Computed properties of LaYTe (P4/nmm)

This crystal was modelled from LaSbTe (P4/nmm) by replacing Sb by Y.

We optimised the atoms and lattice with plane-wave r2SCAN in VASP, keeping the symmetry. We then ran LDA (Quantum ESPRESSO) on the result. For comparison we relaxed it with PBE (VASP) and the machine-learned potential MACE-MPA-0.

Computing times, on virtual CPUs of a shared server
Method | k-points | One run
r2SCAN (VASP) | 8×8×4 | not given
PBE (VASP) | 8×8×4 | not given
LDA (Quantum ESPRESSO) | 8×8×4 | 6.6 min on 1 CPU
MACE-MPA-0 | n/a | under 1 s on 1 CPU
One run is the wall time to compute the 6-atom cell from scratch, at fixed geometry with those k-points, plus any analysis of its bands, orbitals and charges, which differs between methods.

An atom moved by 1.0 Å as the cell relaxed, so its bonds may not be those that it was built with. The density of states is a broadened average over interpolated bands, and can be 20% or more from the value at the Fermi level itself.

The crystal is tetragonal (P4/nmm). Its primitive cell in POSCAR format:
LaYTe
1.0
4.5619 0 0
0 4.5619 0
0 0 8.8633
Y Te La
2 2 2
Direct
0 0 0
0.5 0.5 0
0 0.5 0.2607
0.5 0 0.7393
0 0.5 0.6421
0.5 0 0.3579

Property | r2SCAN | PBE | MACE-MPA-0 | LDA
Formation energy (eV/atom) | −1.120 | −0.961 | −0.980 | n/a
Volume per atom (Å³) | 30.74 | 30.71 | 30.14 | n/a
Bulk modulus (GPa) | n/a | 55 | 48 | n/a
Density of states at E_F (states/eV per atom) | 0.77 | 0.88 | n/a | 0.87
Shear modulus (GPa) | n/a | 25 | 26 | n/a
Debye temperature from elasticity (K) | n/a | 209 | 213 | n/a
Highest phonon at Γ (cm⁻¹) | n/a | 183 | 154 | n/a

It has no band gap in r2SCAN, and the states at the Fermi level are mainly Y d and La d. r2SCAN in the program GPAW has no result, as it didn't converge within the allowed steps.

At 0 K, PBE finds no imaginary vibration at the zone centre.